Relaxed structures: TaNbCN

Biaxial strain was applied to TaNbCN in the (0001) plane. Positive strain is tensile. Indices refer to the conventional cell of the ordered crystal (P3m1). The atoms and the rest of the lattice relaxed, so that the only stress is the imposed one.

TaNbCN (P3m1), relaxed in PBE (GPAW):
{"group": "P3m1", "cell": {"a": 3.267, "c": 5.898}, "sites": [["C", "1b", "1/3", "2/3", 0.3658], ["N", "1c", "2/3", "1/3", 0.8655], ["Nb", "1c", "2/3", "1/3", 0.5188], ["Ta", "1b", "1/3", "2/3", 0.0199]]}

TaNbCN (P3m1), -2.4% biaxial strain in the (0001) plane, relaxed in PBE (GPAW):
{"group": "P3m1", "cell": {"a": 3.189, "c": 6.03}, "sites": [["C", "1b", "1/3", "2/3", 0.3632], ["N", "1c", "2/3", "1/3", 0.8599], ["Nb", "1c", "2/3", "1/3", 0.5224], ["Ta", "1b", "1/3", "2/3", 0.0245]]}

TaNbCN (P3m1), -1.2% biaxial strain in the (0001) plane, relaxed in PBE (GPAW):
{"group": "P3m1", "cell": {"a": 3.228, "c": 5.969}, "sites": [["C", "1b", "1/3", "2/3", 0.3644], ["N", "1c", "2/3", "1/3", 0.8624], ["Nb", "1c", "2/3", "1/3", 0.5207], ["Ta", "1b", "1/3", "2/3", 0.0225]]}

TaNbCN (P3m1), +1.2% biaxial strain in the (0001) plane, relaxed in PBE (GPAW):
{"group": "P3m1", "cell": {"a": 3.306, "c": 5.817}, "sites": [["C", "1b", "1/3", "2/3", 0.3673], ["N", "1c", "2/3", "1/3", 0.8691], ["Nb", "1c", "2/3", "1/3", 0.5169], ["Ta", "1b", "1/3", "2/3", 0.0168]]}

TaNbCN (P3m1), +2.4% biaxial strain in the (0001) plane, relaxed in PBE (GPAW):
{"group": "P3m1", "cell": {"a": 3.345, "c": 5.717}, "sites": [["C", "1b", "1/3", "2/3", 0.369], ["N", "1c", "2/3", "1/3", 0.8732], ["Nb", "1c", "2/3", "1/3", 0.5148], ["Ta", "1b", "1/3", "2/3", 0.013]]}

TaNbCN (P3m1), +2.4% biaxial strain in the (0001) plane, other dimensions held, relaxed in PBE (GPAW):
{"group": "P3m1", "cell": {"a": 3.345, "c": 5.898}, "sites": [["C", "1b", "1/3", "2/3", 0.3667], ["N", "1c", "2/3", "1/3", 0.8697], ["Nb", "1c", "2/3", "1/3", 0.5168], ["Ta", "1b", "1/3", "2/3", 0.0169]]}
